W3MoCr2 (P4/mmm)

The starting structure is a calculated one from the Alexandria database (agm005787958).

How was it computed?
Our DFT code relaxed the cell in r2SCAN, with our DFT code's soft PAW datasets, plane waves to 500 eV, Gaussian smearing of 0.1 eV. That geometry also served for the hybrid HSE06 (our DFT code). A copy was also relaxed with PBEsol (our DFT code).

Computing times, on virtual CPUs of a shared AMD EPYC server
Method | k-points | One run
r2SCAN (our DFT code) | 13×13×4 | 42 s on 1 CPU
r2SCAN (VASP) | 13×13×4 | not given
PBEsol (our DFT code) | 13×13×4 | 33 s on 1 CPU
HLE17 (VASP) | 13×13×4 | not given
r2SCAN+rVV10 (our DFT code) | 13×13×4 | 24 s on 1 CPU
HSE06 (our DFT code) | 12×12×4 | 88 s on 6 CPUs
HSE12+SOC (our DFT code) | 12×12×4 | 2.6 min on 16 CPUs
One run is the wall time to compute the 6-atom cell from scratch, at fixed geometry with those k-points, plus any analysis of its bands, orbitals and charges, which differs between methods.

The properties listed below are for a state with no moment on Cr. HSE06 tends to make a metal's bands too wide and its moments too large, so a GGA is often nearer to measurement. The density of states is a broadened average over interpolated bands, and can be 20% or more from the value at the Fermi level itself.

Where are the atoms?
The crystal is tetragonal (P4/mmm). Its primitive cell in JSON:
{"lattice_angstrom": [[3.0647, 0.0, 0.0], [0.0, 3.0647, 0.0], [0.0, 0.0, 9.1925]], "species": ["Cr", "Cr", "Mo", "W", "W", "W"], "fractional": [[0.5, 0.5, 0.1625], [0.5, 0.5, 0.8375], [0.5, 0.5, 0.5], [0.0, 0.0, 0.0], [0.0, 0.0, 0.3245], [0.0, 0.0, 0.6755]]}

What does the calculation predict?
Formation energy (eV/atom): r2SCAN gives 0.125, PBEsol gives 0.046
Volume per atom (Å³): r2SCAN gives 14.39, PBEsol gives 14.16
Bulk modulus (GPa): PBEsol gives 300
Density of states at E_F (states/eV per atom): r2SCAN gives 0.50, HSE06 gives 0.30, PBEsol gives 0.57
Shear modulus (GPa): PBEsol gives 134

It has no band gap in r2SCAN, and the states at the Fermi level are mainly Cr d and W d. It has none in HSE06 or HSE12+SOC either.

What is known of its stability?
At 0 K, PBEsol finds no imaginary vibration at the zone centre. In r2SCAN it is unstable against its elements.